Relaxed structures: HfPtS4

Sheets with different numbers of (100) layers were taken from layered HfPtS4, stacked as in the bulk. Indices refer to the conventional cell of the ordered crystal (P2/m). On the hexagonal axes of the simpler crystal in which Hf and Pt aren't told apart, (100) is of the type {0001}. Each sheet stands free in vacuum, and its atoms and in-plane lattice relaxed.

A sheet of HfPtS4 (P2/m), 2 layers, relaxed in PBE+D3(BJ) (GPAW) (doubtful: the cells may differ in a second way, such as a distortion that only some of them made, so their differences needn't come from the stated change):
12
Lattice="3.5746 0 0 0 5.8809 0 0 0 21.6037" pbc="T T F"
S 0 3.836 6.487
S 1.787 1.065 6.673
Pt 1.787 3.078 7.985
Hf 0 5.724 8.065
S 0 2.165 9.286
S 1.787 4.935 9.636
S 1.787 1.172 11.967
S 0 3.941 12.318
Hf 0 0.383 13.539
Pt 1.787 3.028 13.619
S 1.787 5.041 14.931
S 0 2.27 15.117

A sheet of HfPtS4 (P2/m), 3 layers, relaxed in PBE+D3(BJ) (GPAW) (doubtful: the cells may differ in a second way, such as a distortion that only some of them made, so their differences needn't come from the stated change):
18
Lattice="3.5818 0 0 0 5.8793 0 0 0 27.2329" pbc="T T F"
S 0 3.862 6.481
S 1.791 1.101 6.661
Pt 1.791 3.109 7.978
Hf 0 5.757 8.052
S 0 2.193 9.276
S 1.791 4.978 9.62
S 1.791 1.234 12.121
S 0 3.99 12.221
Hf 0 0.226 13.616
Pt 1.791 3.165 13.616
S 0 2.34 15.012
S 1.791 5.097 15.112
S 1.791 1.353 17.613
S 0 4.137 17.957
Hf 0 0.574 19.181
Pt 1.791 3.221 19.255
S 1.791 5.229 20.572
S 0 2.468 20.752
